GaB3AsBi3 (Cm)

This crystal was modelled from Ga4AsSb3 (I-42m) by replacing Sb by Bi, then replacing 75% of the Ga by B in an ordered pattern.

We optimised the atoms and lattice with plane-wave r2SCAN in our DFT code, keeping the symmetry. For comparison we relaxed it with the hybrid HSE06 (our DFT code), PBEsol (our DFT code) and the machine-learned potential PET-OMAD-S.

Computing times, on virtual CPUs of a shared AMD EPYC server
Method | k-points | One run
r2SCAN (our DFT code) | 8×8×8 | 3 min on 1 CPU
PBEsol (our DFT code) | 8×8×8 | 2.1 min on 1 CPU
LAK (VASP) | 8×8×8 | not given
HSE06 (our DFT code) | 8×8×8 | 79 s on 12 CPUs
PET-OMAD-S | n/a | under 1 s on 1 CPU
One run is the wall time to compute the 8-atom cell from scratch, at fixed geometry with those k-points, plus any analysis of its bands, orbitals and charges, which differs between methods.

Spin-orbit coupling is left out of the properties listed below, though the crystal holds Bi. The density of states is a broadened average over interpolated bands, and can be 20% or more from the value at the Fermi level itself.

The crystal is monoclinic (Cm). Its primitive cell in POSCAR format:
GaB3AsBi3
1.0
-2.73 2.7996 5.4898
2.7996 -2.73 5.4898
2.7452 2.7452 -5.4549
B Ga As Bi
3 1 1 3
Direct
0.1548 0.6071 0.9971
0.3896 0.3896 0.5466
0.6071 0.1548 0.9971
0.8429 0.8429 0.4515
0.4682 0.4682 0.9542
0.0176 0.0176 0.044
0.2798 0.74 0.5047
0.74 0.2798 0.5047

Property | r2SCAN | HSE06 | PBEsol | PET-OMAD-S
Band gap (eV) | 0.02 | 0.44 | 0.00 | n/a
Formation energy (eV/atom) | 0.506 | 0.514 | 0.546 | 0.550
Volume per atom (Å³) | 21.10 | 20.79 | 20.74 | 20.74
Bulk modulus (GPa) | n/a | n/a | 77 | 74
Density of states within 0.4 eV of E_F (states/eV per atom) | n/a | n/a | 0.06 | n/a
Shear modulus (GPa) | n/a | n/a | 54 | 44
Debye temperature from elasticity (K) | n/a | n/a | 311 | 281

The r2SCAN gap is so narrow that the bands may be crossed or inverted.

At 0 K, r2SCAN finds no imaginary vibration at the zone centre. In r2SCAN it is unstable against its elements.